AgCu3Sn3 (I4mm)

AgCu3Sn3 was modelled from AgCu3In3 (Fmm2; itself made from In by substitution) by replacing In by Sn.

Structure relaxed by PBEsol in our DFT code. Relaxed separately: the hybrid HSE06 (our DFT code), the machine-learned potential MACE-MPA-0 and the hybrid HSE12s (our DFT code).

Computing times, on virtual CPUs of a shared AMD EPYC server
Method | k-points | One run
PBEsol (our DFT code) | 11×11×11 | 1.7 min on 1 CPU
r2SCAN (VASP) | 11×11×11 | not given
MS-PBEl (VASP) | 11×11×11 | not given
HSE12s (our DFT code) | 9×9×9 | 94 s on 16 CPUs
HSE06 (our DFT code) | 9×9×9 | 1.7 min on 16 CPUs
MACE-MPA-0 | n/a | under 1 s on 1 CPU
One run is the wall time to compute the 7-atom cell from scratch, at fixed geometry with those k-points, plus any analysis of its bands, orbitals and charges, which differs between methods.

A machine-learned potential finds that this structure, once disturbed, distorts and gains at least 20 meV per atom. HSE06 tends to make a metal's bands too wide and its moments too large, so a GGA is often nearer to measurement. HSE12s tends to make a metal's bands too wide and its moments too large, so a GGA is often nearer to measurement. HSE12s is a refit of the screened hybrid HSE06, with more exact exchange of half the range. The density of states is a broadened average over interpolated bands, and can be 20% or more from the value at the Fermi level itself.

The crystal is tetragonal (I4mm). Its primitive cell in extended XYZ format, in Å:
7
Lattice="2.262 2.262 0 -2.262 2.262 0 2.262 0 12.2978" pbc="T T T"
Cu 0 2.262 12.024
Cu 0 2.262 8.785
Cu 2.262 2.262 7.676
Ag 0 2.262 1.168
Sn 2.262 2.262 10.442
Sn 0 2.262 5.969
Sn 2.262 2.262 3.126

At 0 K, MACE-MPA-0 finds it unstable, with imaginary vibration in a supercell of 28 atoms (down to 49i cm⁻¹). In PBEsol it is unstable against its elements.

Method | Formation energy (eV/atom) | Volume per atom (Å³) | Bulk modulus (GPa) | Density of states at E_F (states/eV per atom)
PBEsol | 0.072 | 17.98 | n/a | 0.38
HSE06 | 0.096 | 19.02 | n/a | 0.33
MACE-MPA-0 | 0.070 | 19.16 | 54 | n/a
HSE12s | n/a | 19.13 | n/a | 0.33

It has no band gap in PBEsol. It has none in HSE12s or HSE06 either.